Crystal record: La3Pt2In3 (P-62m)

The starting structure is a calculated one from the Alexandria database (agm002281335).

Method
The geometry is from r2SCAN (our DFT code, 500 eV cutoff) under symmetry constraints. Single-point runs followed with the hybrid HSE06 (our DFT code). Values from PBEsol (our DFT code) and the machine-learned potential PET-OMat-S follow a separate relaxation.

Computing times, on virtual CPUs of a shared AMD EPYC server
Method | k-points | One run
r2SCAN (our DFT code) | 6×6×10 | 1.8 min on 1 CPU
r2SCAN (VASP) | 6×6×10 | not given
PBEsol (our DFT code) | 6×6×10 | 63 s on 1 CPU
r2SCAN+SOC (our DFT code) | 6×6×10 | 2.3 min on 2 CPUs
HSE06 (our DFT code) | 6×6×10 | 4.3 min on 12 CPUs
PET-OMat-S | n/a | under 1 s on 1 CPU
One run is the wall time to compute the 8-atom cell from scratch, at fixed geometry with those k-points, plus any analysis of its bands, orbitals and charges, which differs between methods.

HSE06 tends to make a metal's bands too wide and its moments too large, so a GGA is often nearer to measurement. The density of states is a broadened average over interpolated bands, and can be 20% or more from the value at the Fermi level itself.

Structure
The crystal is hexagonal (P-62m). Its primitive cell in JSON:
{"lattice_angstrom": [[3.9464, -6.8354, 0.0], [3.9464, 6.8354, 0.0], [0.0, 0.0, 3.9262]], "species": ["In", "In", "In", "La", "La", "La", "Pt", "Pt"], "fractional": [[0.7723, 0.7723, 0.5], [0.0, 0.2277, 0.5], [0.2277, 0.0, 0.5], [0.4194, 0.4194, 0.0], [0.0, 0.5806, 0.0], [0.5806, 0.0, 0.0], [0.6667, 0.3333, 0.5], [0.3333, 0.6667, 0.5]]}

Stability
At 0 K, PBEsol finds no imaginary vibration at the zone centre, though PET-OMat-S finds a vibration that is very soft or unstable.

Properties
Property | r2SCAN | HSE06 | PBEsol | PET-OMat-S
Formation energy (eV/atom) | −0.958 | n/a | −0.829 | −0.858
Volume per atom (Å³) | 26.48 | n/a | 25.48 | 26.86
Bulk modulus (GPa) | n/a | n/a | 77 | 63
Density of states at E_F (states/eV per atom) | 0.66 | 0.58 | 0.73 | n/a
Shear modulus (GPa) | n/a | n/a | 28 | 24
Debye temperature from elasticity (K) | n/a | n/a | 196 | 182

It has no band gap in r2SCAN. It has none in HSE06 either.